Relaxed structures from a DFT study of C on Pb's site in Pb2ZrTiO6 (R3m)

They can include metastable forms and reference structures, such as a clean host or a free molecule. Learned potentials proposed many of the starting structures, and made any amorphous part.

A periodic cell (CO36Pb11Ti6Zr6), relaxed in r2SCAN:
60
Lattice="5.7339 -6.621 -4.7477 -2.867 8.2762 -4.7477 5.7339 6.621 4.7477" pbc="T T T"
O 4.199 2.413 -7.521
Ti 2.938 1.668 -6.35
O 5.473 -1.553 -5.378
O 1.443 5.546 -5.353
O 4.31 5.69 -5.276
O 4.175 0.854 -5.16
O 2.809 3.193 -5.15
Pb 0.229 3.364 -5.057
Pb 5.903 3.461 -5.07
O 7.051 5.706 -5.148
Pb 3.02 -1.582 -4.956
Zr 5.78 0.004 -3.915
Zr 2.931 4.999 -3.883
Pb 3.195 1.81 -3.035
O 4.107 -0.866 -2.888
O 1.423 9.101 -2.873
O 7.151 -1.033 -2.832
O 5.631 1.663 -2.77
O 7.132 3.94 -2.801
O 1.292 4.017 -2.838
O 4.345 4.047 -2.787
O 2.716 6.708 -2.827
Pb 6.048 6.832 -2.822
O 4.16 9.074 -2.793
Pb 6.045 -3.281 -2.562
O 8.435 6.575 -2.639
Pb 0.222 6.864 -2.636
O 7.045 9.021 -2.622
Pb 8.572 1.924 -2.521
O 1.29 -0.498 -2.238
O 0.202 1.368 -2.233
C 1.101 0.632 -1.612
Ti 5.763 3.308 -1.569
Ti 2.972 -1.783 -1.487
Ti 8.665 -1.562 -1.486
Ti -0.039 3.461 -1.523
Ti 2.896 8.315 -1.518
O 2.685 9.943 -0.558
O 7.04 2.36 -0.509
O 4.206 2.473 -0.504
O 9.864 2.642 -0.539
O 1.371 7.481 -0.542
O 8.546 -0.109 -0.372
O 5.727 4.862 -0.401
O 4.212 7.556 -0.371
O 4.451 12.316 -0.408
O 3.223 -0.322 -0.281
O 1.274 2.919 -0.254
O 7.12 7.447 -0.265
Pb 5.688 0.132 -0.117
Pb 2.863 4.734 -0.058
Zr 2.592 1.477 0.472
Zr 5.593 6.539 0.678
Zr 8.628 1.73 0.85
Zr 2.991 11.663 0.765
O 4.302 10.408 1.81
O 2.87 3.254 1.897
O 8.401 3.474 1.869
Pb 5.347 3.042 2.005
O 4.161 5.675 1.956

A periodic cell (CO36Pb11Ti6Zr6, charge +2), relaxed in r2SCAN:
60
Lattice="5.7339 -6.621 -4.7477 -2.867 8.2762 -4.7477 5.7339 6.621 4.7477" pbc="T T T"
O 3.301 0.412 -8.24
O 4.081 2.411 -7.749
Ti 2.753 1.703 -6.138
O 4.283 0.758 -5.429
O 4.311 5.739 -5.332
O 7.119 5.743 -5.311
O 1.38 5.876 -5.264
O 5.716 -1.72 -5.229
O 2.822 3.201 -5.161
Pb 5.771 3.437 -4.85
O -0.827 8.036 -4.795
Zr 8.63 4.924 -4.023
Zr 2.882 5.057 -3.957
Zr 5.61 0.082 -3.889
C -1.661 8.007 -3.829
O 7.111 -0.93 -2.865
O 5.88 1.819 -2.928
O 4.339 4.044 -2.868
O 2.971 6.742 -2.851
O 4.168 9.219 -2.857
O 1.405 4.134 -2.833
O 7.106 4.282 -2.803
O 1.432 9.027 -2.838
O 4.147 -0.764 -2.748
O 7.129 8.887 -2.65
Pb 5.882 -2.985 -2.615
Pb 2.801 2.012 -2.593
Pb 8.508 1.662 -2.486
Pb 0.219 6.345 -2.387
Pb 5.63 6.621 -2.413
Ti 2.837 -1.873 -1.668
Ti 8.688 -1.625 -1.488
Ti -0.016 3.21 -1.467
Ti 5.781 3.368 -1.534
Ti 2.849 8.283 -1.529
O 4.354 12.03 -0.749
O 4.354 2.329 -0.607
O 10.057 2.422 -0.553
O 1.511 2.54 -0.577
O 7.175 2.535 -0.557
O 1.512 7.31 -0.55
O 4.347 7.498 -0.566
O 8.424 -0.01 -0.53
O 5.646 4.935 -0.515
O 7.259 7.219 -0.537
O 2.734 9.847 -0.439
Pb 8.556 4.964 -0.162
Pb 5.878 0.133 -0.101
Pb 2.765 5.135 -0.101
Pb 5.715 9.934 -0.08
Zr 2.982 1.815 0.803
Zr 8.774 1.532 0.857
Zr 5.719 6.606 0.948
O 8.745 3.383 1.823
O 2.803 3.397 1.914
O 7.175 5.574 1.905
O 4.107 5.82 1.902
O 5.814 8.4 1.864
O 4.361 10.786 1.916
Pb 5.858 3.255 2.116

A periodic cell (CO36Pb11Ti6Zr6, charge -2), relaxed in r2SCAN:
60
Lattice="5.7339 -6.621 -4.7477 -2.867 8.2762 -4.7477 5.7339 6.621 4.7477" pbc="T T T"
O 4.278 2.384 -7.479
O 3.211 -0.249 -7.277
O 1.517 2.902 -7.159
Ti 2.896 1.585 -6.265
O 5.639 -1.679 -5.394
O 4.361 5.715 -5.374
O 1.528 5.785 -5.365
O 7.162 5.797 -5.32
O 4.401 0.799 -5.25
Pb 2.97 -1.573 -4.984
O 3.104 3.19 -5.049
Pb 5.514 3.37 -4.945
Zr 5.801 0.054 -3.954
Zr 2.787 4.89 -3.951
Zr 8.543 5.062 -3.967
C 7.326 8.484 -3.171
O 7.229 -1.079 -2.971
O 4.337 -0.93 -2.908
O 5.711 1.738 -2.852
O 7.192 4.014 -2.865
O 4.485 4.249 -2.86
O 3.028 6.722 -2.916
O 1.583 9.093 -2.909
O 4.301 9.07 -2.884
O 1.591 -0.782 -2.811
O 1.322 4.147 -2.835
Pb 5.786 -3.002 -2.558
Pb 2.84 1.446 -2.561
Pb 8.596 1.907 -2.58
Pb -0.169 6.493 -2.543
Pb 5.478 6.478 -2.534
Ti 2.802 -1.765 -1.593
Ti 2.871 8.259 -1.559
Ti 8.632 -1.564 -1.546
Ti 0.021 3.234 -1.549
Ti 5.728 3.296 -1.544
O 8.379 0.013 -0.717
O 3.034 -0.002 -0.614
O 4.341 2.537 -0.551
O 7.166 2.49 -0.586
O 10.003 2.508 -0.602
O 5.762 4.975 -0.566
O 1.556 7.423 -0.55
O 4.385 7.495 -0.588
O 2.951 9.928 -0.618
O 1.45 2.527 -0.545
O 7.274 7.406 -0.474
O 4.453 12.375 -0.436
Pb 5.671 -0.028 -0.122
Pb 2.916 4.788 -0.095
Pb 5.526 9.873 -0.124
Zr 8.581 1.665 0.748
Zr 2.731 1.505 0.794
Zr 5.761 6.585 0.867
O 3.006 3.299 1.809
O 4.215 5.699 1.829
O 4.335 10.523 1.768
O 8.553 3.444 1.87
O 5.811 8.349 1.87
Pb 5.464 3.139 2.133

A periodic cell (CO36Pb11Ti6Zr6, charge -4), relaxed in r2SCAN:
60
Lattice="5.7339 -6.621 -4.7477 -2.867 8.2762 -4.7477 5.7339 6.621 4.7477" pbc="T T T"
O 4.256 2.524 -7.202
Ti 2.898 1.724 -6.291
O 1.36 5.647 -5.302
O 4.202 5.791 -5.271
O 5.648 -1.723 -5.222
O 7 5.668 -5.237
O 2.679 3.206 -5.057
Pb 5.976 3.371 -5.101
O 4.021 0.768 -4.998
Pb 0.134 3.382 -4.939
C -0.549 7.93 -4.854
Pb 2.975 -1.632 -4.833
Zr 5.746 0.008 -3.955
Zr 2.873 4.993 -3.905
Zr 8.588 5.078 -3.909
O 4.277 -1.129 -2.927
O 7.027 3.983 -2.893
O 1.213 4.132 -2.869
Pb 3.05 1.762 -2.825
O 2.636 6.731 -2.836
Pb 0.063 6.836 -2.829
O 1.357 9.095 -2.751
O 4.139 9.083 -2.837
O 7.1 -0.906 -2.749
O 5.465 1.625 -2.679
O 4.222 4.064 -2.73
O 8.468 6.662 -2.679
O 7.154 9.067 -2.664
Pb 8.775 1.93 -2.591
Pb 5.786 -3.074 -2.539
Pb 5.919 6.669 -2.386
Ti 8.647 -1.652 -1.548
Ti 2.8 -1.625 -1.504
Ti 0.051 3.349 -1.52
Ti 5.716 3.308 -1.505
Ti 2.852 8.228 -1.523
O 3.432 0.252 -0.835
O 5.74 5.006 -0.586
O 4.239 12.098 -0.602
O 8.496 -0.084 -0.487
O 7.059 2.392 -0.536
O 9.96 2.507 -0.548
O 1.42 2.608 -0.534
O 4.174 7.402 -0.523
O 6.985 7.477 -0.501
O 2.699 9.882 -0.522
O 1.36 7.561 -0.435
Pb 5.959 0.08 -0.253
O 4.284 2.741 -0.341
Pb 2.999 4.796 -0.103
Zr 2.765 1.609 0.778
Zr 8.74 1.588 0.809
Zr 5.743 6.628 0.931
O 8.394 3.294 1.849
O 7.278 5.757 1.847
O 2.664 3.403 1.936
O 4.161 5.668 1.893
O 5.57 8.361 1.924
O 4.189 10.641 1.936
Pb 5.964 3.095 2.174

A periodic cell (CO36Pb11Ti6Zr6, charge -3, atomic moments summing to 0.6 μB), relaxed in r2SCAN:
60
Lattice="5.7339 -6.621 -4.7477 -2.867 8.2762 -4.7477 5.7339 6.621 4.7477" pbc="T T T"
O 4.233 2.581 -7.206
Ti 2.903 1.73 -6.315
O 5.615 -1.688 -5.268
O 1.336 5.666 -5.295
O 4.198 5.793 -5.281
O 7.001 5.683 -5.23
Pb 5.96 3.381 -5.064
O 4.048 0.773 -5.038
O 2.67 3.19 -5.026
Pb 3.012 -1.6 -4.896
Pb 0.115 3.375 -4.924
C -0.544 7.893 -4.837
Zr 5.748 0.008 -3.927
Zr 2.876 5.005 -3.921
Zr 8.6 5.092 -3.921
O 4.271 -1.126 -2.945
Pb 3.053 1.825 -2.896
O 7.019 4.018 -2.868
O 1.215 4.151 -2.852
O 7.11 -0.916 -2.757
O 2.638 6.716 -2.822
O 1.353 9.074 -2.777
O 4.13 9.082 -2.835
O 5.485 1.643 -2.699
O 4.211 4.055 -2.739
O 8.482 6.675 -2.687
Pb 0.136 6.764 -2.666
O 7.141 9.066 -2.652
Pb 5.856 -3.094 -2.567
Pb 8.785 1.938 -2.601
Pb 5.939 6.661 -2.389
Ti 2.83 -1.696 -1.567
Ti 8.664 -1.641 -1.551
Ti 0.055 3.334 -1.517
Ti 5.721 3.307 -1.504
Ti 2.868 8.248 -1.523
O 3.315 0.189 -0.824
O 5.685 4.996 -0.561
O 4.23 12.059 -0.635
O 8.46 -0.077 -0.472
O 7.047 2.394 -0.52
O 9.952 2.519 -0.55
O 1.389 2.594 -0.495
O 4.16 7.415 -0.5
O 7.005 7.445 -0.49
O 1.309 7.517 -0.512
O 2.662 9.86 -0.501
O 4.264 2.703 -0.369
Pb 5.997 0.091 -0.245
Pb 3.055 4.83 -0.142
Zr 2.79 1.638 0.81
Zr 8.746 1.601 0.812
Zr 5.761 6.628 0.941
O 8.401 3.299 1.861
O 2.689 3.4 1.946
O 4.159 5.687 1.906
O 7.255 5.737 1.904
O 5.582 8.372 1.928
O 4.189 10.644 1.926
Pb 5.961 3.126 2.156

A periodic cell (CO36Pb11Ti6Zr6, charge -1, atomic moments summing to 0.7 μB), relaxed in r2SCAN:
60
Lattice="5.7339 -6.621 -4.7477 -2.867 8.2762 -4.7477 5.7339 6.621 4.7477" pbc="T T T"
O 4.289 2.358 -7.443
O 3.215 -0.203 -7.264
O 1.572 2.824 -7.328
Ti 3.011 1.546 -6.155
O 5.634 -1.673 -5.39
O 4.371 5.711 -5.358
O 1.524 5.791 -5.356
O 7.16 5.784 -5.316
O 4.366 0.791 -5.158
O 3.063 3.183 -5.095
Pb 3.009 -1.593 -4.951
Pb 5.61 3.454 -4.932
Zr 2.789 4.881 -3.958
Zr 5.832 0.052 -3.903
Zr 8.565 5.101 -3.946
C 7.41 8.464 -3.311
O 7.244 -1.074 -2.939
O 4.357 -0.955 -2.895
O 7.184 4.023 -2.891
O 4.473 4.227 -2.88
O 3.004 6.703 -2.907
O 1.586 9.082 -2.921
O 4.327 9.051 -2.861
O 1.604 -0.792 -2.831
O 5.729 1.733 -2.821
O 1.321 4.152 -2.829
Pb 8.6 1.956 -2.644
Pb 5.81 -3.013 -2.549
Pb 2.807 1.454 -2.535
Pb -0.079 6.439 -2.533
Pb 5.455 6.503 -2.517
Ti 2.804 -1.757 -1.588
Ti 5.666 3.309 -1.563
Ti 2.861 8.273 -1.552
Ti 8.642 -1.547 -1.531
Ti 0.014 3.218 -1.542
O 8.401 0.021 -0.678
O 3.034 -0.011 -0.611
O 7.125 2.547 -0.571
O 9.978 2.521 -0.615
O 4.304 2.551 -0.558
O 5.711 4.993 -0.585
O 1.519 7.431 -0.559
O 4.354 7.499 -0.564
O 2.926 9.928 -0.611
O 1.425 2.499 -0.533
O 7.25 7.437 -0.524
O 4.448 12.372 -0.457
Pb 5.612 -0.08 -0.128
Pb 2.924 4.785 -0.088
Pb 5.54 9.865 -0.149
Zr 8.456 1.727 0.676
Zr 2.72 1.494 0.82
Zr 5.761 6.584 0.857
O 2.995 3.289 1.822
O 4.231 5.686 1.842
O 4.337 10.532 1.751
O 8.578 3.414 1.869
O 5.819 8.352 1.863
Pb 5.448 3.166 2.145

A periodic cell (CO36Pb11Ti6Zr6, charge +1, atomic moments summing to 0.9 μB), relaxed in r2SCAN:
60
Lattice="5.7339 -6.621 -4.7477 -2.867 8.2762 -4.7477 5.7339 6.621 4.7477" pbc="T T T"
O 4.199 2.689 -7.262
Ti 2.932 1.739 -6.321
O 5.524 -1.55 -5.377
O 4.28 5.63 -5.351
Pb 3.106 -1.437 -5.294
O 1.376 5.74 -5.189
O 7.014 5.713 -5.232
O 4.14 0.848 -5.111
O 2.647 3.155 -4.998
Pb 5.831 3.452 -4.988
Pb 0.219 3.232 -4.886
Zr 5.837 0.066 -3.957
Zr 2.952 5.004 -3.903
Zr 8.531 5.08 -3.914
O 7.137 -1.007 -2.852
O 4.219 -0.859 -2.884
Pb 3.153 1.8 -2.881
O 1.426 9.067 -2.886
O 4.128 9.073 -2.906
O 5.631 1.704 -2.805
O 4.302 4.01 -2.776
O 7.073 4.084 -2.811
O 1.266 4.226 -2.793
O 2.789 6.7 -2.8
Pb 6.09 -3.223 -2.686
Pb 8.743 1.954 -2.591
Pb 0.269 6.55 -2.582
O 8.508 6.64 -2.608
O 7.084 8.993 -2.625
Pb 5.924 6.762 -2.432
Ti 3.236 -1.98 -1.841
Ti 8.669 -1.603 -1.533
Ti 0.061 3.33 -1.535
Ti 5.744 3.315 -1.48
Ti 2.917 8.298 -1.542
C 1.572 -0.92 -1.053
O 9.96 2.539 -0.567
O 1.419 7.49 -0.585
O 2.822 9.991 -0.596
O 8.405 -0.099 -0.452
O 4.25 2.423 -0.51
O 7.054 2.365 -0.517
O 4.259 7.491 -0.482
O 4.126 12.801 -0.509
O 1.343 2.792 -0.353
O 5.638 4.884 -0.396
O 7.076 7.359 -0.402
O 2.02 0.064 -0.338
Pb 5.926 0.137 -0.196
Pb 2.991 4.884 -0.15
Zr 8.758 1.575 0.761
Zr 2.801 1.656 0.817
Zr 5.662 6.669 0.9
O 8.326 3.235 1.916
O 2.847 3.38 1.882
O 4.118 5.781 1.935
O 5.667 8.437 1.916
O 4.201 10.715 1.903
Pb 5.773 3.026 2.036
O 7.017 5.845 2.412

A periodic cell (CO36Pb11Ti6Zr6), relaxed in r2SCAN:
60
Lattice="5.7339 -6.621 -4.7477 -2.867 8.2762 -4.7477 5.7339 6.621 4.7477" pbc="T T T"
O 4.154 2.506 -7.696
Ti 2.953 1.639 -6.287
O 2.729 3.401 -5.404
O 4.316 0.912 -5.266
O 7.139 5.848 -5.294
O 4.265 5.908 -5.266
O 5.952 -1.696 -5.233
O 4.49 -4.089 -5.092
O 1.361 6.085 -5.062
Pb 0.155 3.225 -4.97
Pb 5.88 3.215 -4.755
Pb 2.838 8.081 -4.827
Pb 8.272 8.164 -4.764
Zr 8.636 4.986 -3.952
Zr 5.655 -0.062 -3.9
Zr 2.891 4.868 -3.873
O 7.394 -0.733 -2.881
O 7.13 4.126 -2.879
O 1.26 4.166 -2.93
O 1.402 8.919 -2.92
O 4.173 9.037 -2.855
O 7.174 8.999 -2.86
O 4.349 -1.006 -2.76
O 5.889 1.74 -2.828
O 4.41 4.071 -2.83
O 2.854 6.647 -2.802
O 8.504 6.722 -2.779
Pb 5.629 -3.483 -2.7
O 3.088 -3.426 -2.576
Pb 8.423 1.588 -2.59
Pb 0.265 6.544 -2.564
Pb 5.746 6.588 -2.382
Ti 2.934 -1.802 -1.635
C 1.763 1.009 -1.594
Ti -0.145 3.39 -1.623
Ti 8.508 -1.678 -1.514
Ti 5.641 3.288 -1.523
Ti 2.932 8.286 -1.472
O 1.553 2.156 -0.967
O 2.637 0.262 -0.95
O 8.646 0.044 -0.582
O 5.854 5.009 -0.611
O 7.288 2.645 -0.516
O 4.299 7.421 -0.526
O 1.472 7.474 -0.523
O 7.16 7.536 -0.469
O 2.835 9.904 -0.496
O 4.303 12.507 -0.521
O 4.43 2.557 -0.365
Pb 8.345 4.873 -0.439
Pb 3.032 5.236 -0.081
Zr 8.524 1.625 0.845
Zr 2.941 1.725 0.896
Zr 6.018 6.792 1.124
O 7.315 5.33 1.727
O 5.398 8.576 1.808
O 2.809 3.418 1.913
O 4.44 5.688 1.868
O 4.278 10.906 2.121
Pb 5.676 3.563 2.169

A periodic cell (CO36Pb11Ti6Zr6, charge +2), relaxed in r2SCAN:
60
Lattice="5.7339 -6.621 -4.7477 -2.867 8.2762 -4.7477 5.7339 6.621 4.7477" pbc="T T T"
O 4.087 2.512 -7.566
Ti 2.862 1.615 -6.258
O 2.629 3.342 -5.372
O 5.924 -1.722 -5.28
O 4.231 0.816 -5.268
O 4.25 5.846 -5.311
O 7.135 5.804 -5.264
O 1.381 5.988 -5.256
O 4.523 -4.182 -5.131
Pb 0.175 3.324 -4.924
Pb 5.879 3.272 -4.783
Pb 2.918 8.097 -4.826
Zr 8.654 5.043 -3.952
Zr 5.69 -0.014 -3.939
Zr 2.936 4.862 -3.889
Zr -0.027 9.929 -3.491
O 5.987 1.776 -2.998
O 1.229 4.23 -2.958
O 4.245 -0.968 -2.901
O 7.31 -0.772 -2.85
O 4.409 4.012 -2.881
O 2.814 6.649 -2.873
O 7.117 8.933 -2.87
O 7.086 4.192 -2.795
O 8.559 6.729 -2.838
O 1.512 9.014 -2.8
O 4.237 8.978 -2.835
Pb 8.4 1.564 -2.581
Pb 0.288 6.468 -2.568
Pb 5.769 6.802 -2.558
Pb 5.611 -3.256 -2.527
Ti 2.887 -1.733 -1.67
Ti -0.15 3.346 -1.652
Ti 5.82 3.422 -1.637
Ti 8.569 -1.632 -1.501
Ti 2.922 8.318 -1.473
C 2.949 1.638 -1.054
O 2.786 0.355 -0.855
O 4.139 2.126 -0.874
O 1.916 2.407 -0.878
O 7.141 2.457 -0.563
O 7.156 7.331 -0.569
O 1.483 7.371 -0.586
O 8.617 0.001 -0.53
O 5.629 4.803 -0.452
O 4.289 7.379 -0.53
O 4.305 12.509 -0.537
O 2.789 9.854 -0.413
Pb 2.829 5.149 -0.17
Pb 8.53 5.176 -0.225
Pb 11.265 0.041 -0.104
Zr 8.54 1.684 0.818
Zr 5.732 6.706 0.898
O 7.204 5.574 1.803
O 2.856 3.454 1.906
O 5.733 8.431 1.883
O 8.673 3.308 2.049
O 4.314 5.701 1.973
O 4.275 10.763 2.071
Pb 5.717 3.63 2.166

A periodic cell (CO36Pb11Ti6Zr6, charge -2), relaxed in r2SCAN:
60
Lattice="5.7339 -6.621 -4.7477 -2.867 8.2762 -4.7477 5.7339 6.621 4.7477" pbc="T T T"
O 4.322 2.441 -7.594
Ti 2.92 1.639 -6.296
O 5.52 -1.538 -5.363
O 1.503 5.647 -5.371
O 4.35 0.917 -5.3
O 2.979 3.305 -5.347
O 7.305 5.912 -5.333
O 4.395 5.834 -5.229
Pb 3.019 -1.812 -4.871
Pb 2.74 8.095 -4.855
Pb 5.612 3.201 -4.841
Zr 5.725 -0.038 -3.883
Zr 2.827 4.845 -3.889
Zr 8.564 4.946 -3.933
O 7.32 -0.891 -2.88
O 5.788 1.769 -2.893
O 4.431 4.146 -2.86
O 7.108 4.146 -2.855
O 2.813 6.662 -2.941
O 8.681 6.734 -2.901
O 1.602 9.061 -2.86
O 7.338 9.13 -2.934
O 4.3 -0.952 -2.826
O 1.325 4.072 -2.834
O 4.302 8.962 -2.826
Pb 5.494 -3.436 -2.528
Pb 8.691 1.59 -2.541
Pb 5.681 6.447 -2.509
Pb -0.043 6.621 -2.511
Ti 8.534 -1.757 -1.6
Ti -0.047 3.337 -1.644
Ti 2.851 8.279 -1.561
Ti 2.876 -1.614 -1.513
Ti 5.708 3.216 -1.536
C 1.396 1.967 -0.932
O 4.271 7.288 -0.651
O 8.787 0.014 -0.639
O 7.183 2.487 -0.564
O 10.016 2.551 -0.598
O 5.752 4.976 -0.588
O 1.469 7.408 -0.571
O 7.201 7.477 -0.625
O 4.401 12.329 -0.574
O 2.953 9.854 -0.519
O 4.379 2.549 -0.443
O 3.169 -0.257 -0.316
O 1.392 3.003 -0.168
Pb 3.124 5.185 -0.175
Pb 5.57 9.977 -0.198
Pb 11.285 -0.137 -0.131
Zr 2.918 1.607 0.806
Zr 8.534 1.579 0.8
Zr 5.915 6.669 0.822
O 5.4 8.412 1.65
O 8.714 3.356 1.815
O 4.344 5.68 1.776
O 4.377 10.766 1.827
O 3.064 3.319 2.047
O 7.272 5.747 1.986
Pb 5.597 3.459 2.157

A periodic cell (CO36Pb11Ti6Zr6, charge -4), relaxed in r2SCAN:
60
Lattice="5.7339 -6.621 -4.7477 -2.867 8.2762 -4.7477 5.7339 6.621 4.7477" pbc="T T T"
O 3.145 0.166 -7.691
O 4.165 2.649 -7.654
Ti 2.881 1.675 -6.209
O 4.563 0.989 -5.374
O 3.135 3.552 -5.39
O 5.646 -1.593 -5.278
O 1.424 5.886 -5.215
O 7.153 5.931 -5.225
O 4.32 5.966 -5.205
Pb 5.612 3.259 -4.817
Pb 3.007 8.146 -4.787
C 1.725 1.38 -4.633
Zr 2.802 4.907 -3.864
Zr 8.642 4.941 -3.872
Zr 5.683 0.035 -3.814
O 5.825 1.836 -2.853
O 4.4 4.167 -2.858
O 4.118 9.161 -2.883
O 4.166 -0.851 -2.809
O 7.166 -0.891 -2.823
O 1.285 4.065 -2.848
O 2.944 6.707 -2.833
O 7.064 4.335 -2.731
O 1.397 8.956 -2.749
Pb 6.029 -3.383 -2.588
Pb 5.63 6.353 -2.552
O 7.14 9.03 -2.645
Pb 8.804 1.602 -2.488
Pb -0.051 6.604 -2.462
Ti 2.936 -1.623 -1.507
Ti 8.654 -1.641 -1.489
Ti 0.09 3.27 -1.516
Ti 5.721 3.282 -1.461
Ti 2.836 8.304 -1.469
O 7.316 6.863 -0.788
O 8.512 0.093 -0.552
O 7.177 2.66 -0.464
O 5.475 4.974 -0.495
O 4.41 7.615 -0.539
O 2.769 9.921 -0.491
O 4.259 12.416 -0.548
O 2.701 -0.077 -0.405
O 4.41 2.452 -0.436
O 1.398 2.623 -0.409
O 10.02 2.569 -0.374
O 1.601 7.345 -0.438
Pb 5.86 9.696 -0.266
Pb 8.787 4.74 -0.19
Pb 0.274 -0.096 -0.107
Pb 2.915 5.062 -0.014
Zr 2.958 1.655 0.78
Zr 8.671 1.612 0.908
Zr 5.881 6.662 0.881
O 4.107 5.895 1.895
O 2.831 3.422 1.956
O 8.526 3.368 1.978
O 7.1 5.586 2.003
O 5.456 8.339 2.136
O 4.247 10.738 2.084
Pb 6.021 3.359 2.221

A periodic cell (CO36Pb11Ti6Zr6, charge -3, atomic moments summing to 0.6 μB), relaxed in r2SCAN:
60
Lattice="5.7339 -6.621 -4.7477 -2.867 8.2762 -4.7477 5.7339 6.621 4.7477" pbc="T T T"
O 3.149 0.171 -7.699
O 4.182 2.631 -7.647
Ti 2.94 1.692 -6.299
O 4.505 0.986 -5.35
O 3.203 3.556 -5.399
O 5.64 -1.597 -5.286
O 1.419 5.849 -5.222
O 7.16 5.928 -5.231
O 4.336 5.986 -5.181
Pb 5.608 3.252 -4.83
Pb 3.025 8.16 -4.785
C 1.681 1.431 -4.689
Zr 2.805 4.893 -3.879
Zr 8.604 4.958 -3.871
Zr 5.682 0.033 -3.811
O 4.42 4.188 -2.86
O 4.145 9.149 -2.87
O 4.163 -0.869 -2.82
O 7.165 -0.884 -2.815
O 5.807 1.828 -2.841
O 1.294 4.061 -2.845
O 2.958 6.698 -2.828
O 7.082 4.316 -2.708
O 1.421 8.973 -2.747
Pb 6.029 -3.383 -2.588
Pb 5.564 6.344 -2.558
O 7.185 9.036 -2.646
Pb 8.748 1.594 -2.472
Pb -0.041 6.574 -2.461
Ti 2.945 -1.625 -1.511
Ti 8.647 -1.65 -1.488
Ti 0.084 3.26 -1.501
Ti 5.728 3.275 -1.462
Ti 2.833 8.293 -1.466
O 7.371 6.939 -0.719
O 8.531 0.096 -0.554
O 4.272 12.403 -0.558
O 7.167 2.631 -0.463
O 5.495 4.988 -0.493
O 4.401 7.598 -0.534
O 2.83 9.922 -0.494
O 2.724 -0.088 -0.398
O 4.394 2.479 -0.433
O 1.386 2.601 -0.407
O 10.007 2.591 -0.383
O 1.575 7.359 -0.442
Pb 0.296 -0.11 -0.176
Pb 8.799 4.701 -0.183
Pb 5.704 9.785 -0.097
Pb 2.899 5.027 -0.023
Zr 2.972 1.647 0.78
Zr 8.688 1.592 0.927
Zr 5.82 6.632 0.888
O 4.107 5.888 1.887
O 2.819 3.421 1.958
O 8.509 3.372 1.963
O 7.097 5.648 2.018
O 4.293 10.752 2.011
O 5.441 8.353 2.113
Pb 6.023 3.33 2.218

A periodic cell (CO36Pb11Ti6Zr6, charge -1, atomic moments summing to 0.7 μB), relaxed in r2SCAN:
60
Lattice="5.7339 -6.621 -4.7477 -2.867 8.2762 -4.7477 5.7339 6.621 4.7477" pbc="T T T"
O 4.159 2.508 -7.656
Ti 2.958 1.628 -6.311
O 2.717 3.423 -5.374
O 4.326 0.891 -5.258
O 7.13 5.832 -5.307
O 4.25 5.926 -5.27
O 5.969 -1.7 -5.209
O 4.456 -4.068 -5.079
Pb 0.191 3.194 -4.973
O 1.351 6.111 -5.029
Pb 5.889 3.192 -4.78
Pb 2.843 8.091 -4.835
Zr 5.654 -0.064 -3.903
Zr 2.9 4.872 -3.874
Zr 8.645 4.978 -3.948
O 1.381 8.916 -2.971
O 7.415 -0.716 -2.888
O 7.132 4.105 -2.89
O 1.259 4.185 -2.917
O 4.176 9.039 -2.861
O 4.361 -1.015 -2.751
O 5.888 1.74 -2.828
O 4.419 4.096 -2.826
O 2.846 6.663 -2.797
O 7.191 9.02 -2.835
Pb 5.633 -3.527 -2.703
O 8.465 6.696 -2.747
O 3.09 -3.433 -2.55
Pb 8.442 1.589 -2.583
Pb 0.272 6.562 -2.576
Pb 5.771 6.601 -2.356
Ti 2.945 -1.789 -1.622
C 1.687 0.97 -1.635
Ti -0.12 3.397 -1.607
Ti 8.509 -1.692 -1.534
Ti 5.653 3.293 -1.534
Ti 2.934 8.289 -1.489
O 1.489 2.138 -0.961
O 2.586 0.23 -0.938
O 8.667 0.04 -0.589
O 5.884 5.015 -0.624
O 7.291 2.645 -0.509
O 4.276 7.435 -0.521
O 1.459 7.497 -0.532
O 2.808 9.914 -0.513
O 4.278 12.503 -0.527
O 4.432 2.581 -0.374
Pb 8.364 4.873 -0.439
O 7.141 7.589 -0.427
Pb 11.174 -0.146 -0.105
Pb 3.068 5.244 -0.071
Zr 8.554 1.626 0.844
Zr 2.905 1.714 0.823
Zr 6.075 6.816 1.2
O 7.335 5.297 1.724
O 5.363 8.599 1.824
O 2.778 3.411 1.884
O 4.45 5.67 1.877
O 4.276 10.919 2.14
Pb 5.688 3.543 2.156

A periodic cell (CO36Pb11Ti6Zr6, charge +1, atomic moments summing to 0.7 μB), relaxed in r2SCAN:
60
Lattice="5.7339 -6.621 -4.7477 -2.867 8.2762 -4.7477 5.7339 6.621 4.7477" pbc="T T T"
O 4.186 2.532 -7.705
Ti 2.939 1.608 -6.307
O 2.715 3.397 -5.411
O 5.926 -1.7 -5.255
O 4.318 0.895 -5.288
O 7.152 5.884 -5.286
O 4.274 5.936 -5.205
O 4.519 -4.116 -5.117
O 1.345 6.067 -5.111
Pb 0.215 3.191 -4.966
Pb 2.882 8.015 -4.861
Pb 5.833 3.227 -4.738
Zr 8.622 4.99 -3.969
Zr 5.627 -0.053 -3.898
Zr 2.89 4.856 -3.876
O 1.236 4.17 -2.933
O 7.093 4.153 -2.906
O 4.212 8.982 -2.852
O 7.217 9.049 -2.9
O 4.273 -0.966 -2.795
O 7.321 -0.754 -2.847
O 5.89 1.74 -2.816
O 4.386 4.053 -2.809
O 2.821 6.626 -2.803
O 8.538 6.73 -2.818
O 1.466 8.912 -2.785
Pb 5.638 -3.564 -2.719
Pb 8.374 1.603 -2.589
Pb 0.261 6.536 -2.568
Pb 5.752 6.527 -2.487
Ti 2.922 -1.82 -1.676
Ti -0.184 3.389 -1.653
Ti 8.508 -1.655 -1.528
Ti 5.626 3.265 -1.495
Ti 2.925 8.3 -1.484
C 1.994 1.178 -1.391
O 2.758 0.325 -0.868
O 1.69 2.286 -0.876
O 8.655 0.056 -0.591
O 7.303 2.651 -0.552
O 5.858 5.005 -0.619
O 7.162 7.535 -0.559
O 1.509 7.416 -0.488
O 4.293 7.363 -0.535
O 2.857 9.89 -0.488
O 4.297 12.527 -0.541
Pb 8.351 4.91 -0.378
O 4.453 2.55 -0.305
Pb 11.167 -0.094 -0.08
Pb 2.855 5.225 -0.135
Zr 8.511 1.613 0.823
Zr 5.796 6.697 0.892
Zr 3.022 1.736 1.051
O 7.226 5.524 1.782
O 4.32 5.655 1.861
O 5.609 8.441 1.866
O 2.782 3.414 2.004
O 8.728 3.242 2.087
O 4.246 10.809 2.081
Pb 5.702 3.615 2.198
